Relaxed structures: AsS2

The crystal structure of AsS2 was changed from P21 to pyrite, octahedral (1T) or trigonal prismatic (2H). The composition was held, and the atoms and the lattice relaxed within each structure's symmetry.

AsS2 (P21), relaxed in rev-vdW-DF2 (VASP):
{"group": "P2_1", "cell": {"a": 7.039, "b": 9.941, "c": 7.788, "beta": 106.22}, "sites": [["As", "2a", 0.0177, 0.5064, 0.3736], ["As", "2a", 0.0993, 0.016, 0.1554], ["As", "2a", 0.2891, 0.7873, 0.9444], ["As", "2a", 0.3985, 0.7918, 0.4688], ["S", "2a", 0.0558, 0.7843, 0.6567], ["S", "2a", 0.0587, 0.7879, 0.1189], ["S", "2a", 0.2392, 0.4832, 0.6665], ["S", "2a", 0.2626, 0.5056, 0.2105], ["S", "2a", 0.3193, 0.0151, 0.9738], ["S", "2a", 0.3224, 0.0146, 0.4436], ["S", "2a", 0.3605, 0.2932, 0.6941], ["S", "2a", 0.3848, 0.3156, 0.2357]]}

AsS2 (P21), relaxed in vdW-DF3-opt2 (Quantum ESPRESSO):
{"group": "P2_1", "cell": {"a": 7.026, "b": 9.928, "c": 7.776, "beta": 106.21}, "sites": [["As", "2a", 0.0148, 0.5069, 0.3731], ["As", "2a", 0.099, 0.0164, 0.1556], ["As", "2a", 0.2925, 0.787, 0.9454], ["As", "2a", 0.3989, 0.7912, 0.4692], ["S", "2a", 0.0575, 0.7837, 0.6568], ["S", "2a", 0.06, 0.7874, 0.1197], ["S", "2a", 0.238, 0.4839, 0.6669], ["S", "2a", 0.261, 0.506, 0.2095], ["S", "2a", 0.3205, 0.0157, 0.9737], ["S", "2a", 0.3236, 0.0151, 0.4446], ["S", "2a", 0.3593, 0.2928, 0.6945], ["S", "2a", 0.3829, 0.3148, 0.2346]]}

AsS2 (Pa-3), unstable to distortion according to a learned potential, relaxed in rev-vdW-DF2 (VASP):
{"group": "Pa-3", "cell": {"a": 6.166}, "sites": [["As", "4a", 0, 0, 0], ["S", "8c", 0.1391, 0.6391, 0.8609]]}

AsS2 (Pa-3), unstable to distortion according to a learned potential, relaxed in vdW-DF3-opt2 (Quantum ESPRESSO):
{"group": "Pa-3", "cell": {"a": 6.17}, "sites": [["As", "4a", 0, 0, 0], ["S", "8c", 0.138, 0.638, 0.862]]}

AsS2 (Pa-3), unstable to distortion according to a learned potential, relaxed in r2SCAN+D3(BJ) (VASP):
{"group": "Pa-3", "cell": {"a": 6.095}, "sites": [["As", "4a", 0, 0, 0], ["S", "8c", 0.1457, 0.6456, 0.8544]]}

AsS2 (P-3m1), relaxed in rev-vdW-DF2 (VASP):
{"group": "P-3m1", "cell": {"a": 3.46, "c": 5.833}, "sites": [["As", "1a", 0, 0, 0], ["S", "2d", "1/3", "2/3", 0.2537]]}

AsS2 (P-3m1), relaxed in vdW-DF3-opt2 (Quantum ESPRESSO):
{"group": "P-3m1", "cell": {"a": 3.463, "c": 5.808}, "sites": [["As", "1a", 0, 0, 0], ["S", "2d", "1/3", "2/3", 0.2552]]}

AsS2 (P63/mmc), unstable to distortion according to a learned potential, relaxed in rev-vdW-DF2 (VASP):
{"group": "P6_3/mmc", "cell": {"a": 3.499, "c": 10.873}, "sites": [["As", "2c", "1/3", "2/3", 0.25], ["S", "4f", "1/3", "2/3", 0.6028]]}

AsS2 (P63/mmc), unstable to distortion according to a learned potential, relaxed in vdW-DF3-opt2 (Quantum ESPRESSO):
{"group": "P6_3/mmc", "cell": {"a": 3.504, "c": 10.836}, "sites": [["As", "2c", "1/3", "2/3", 0.25], ["S", "4f", "1/3", "2/3", 0.6022]]}

AsS2 (P63/mmc), unstable to distortion according to a learned potential, relaxed in r2SCAN+D3(BJ) (VASP) (doubtful: it relaxed to a cell whose proportions differ from the given one's by over 8%):
{"group": "P6_3/mmc", "cell": {"a": 3.368, "c": 11.731}, "sites": [["As", "2c", "1/3", "2/3", 0.25], ["S", "4f", "1/3", "2/3", 0.6134]]}
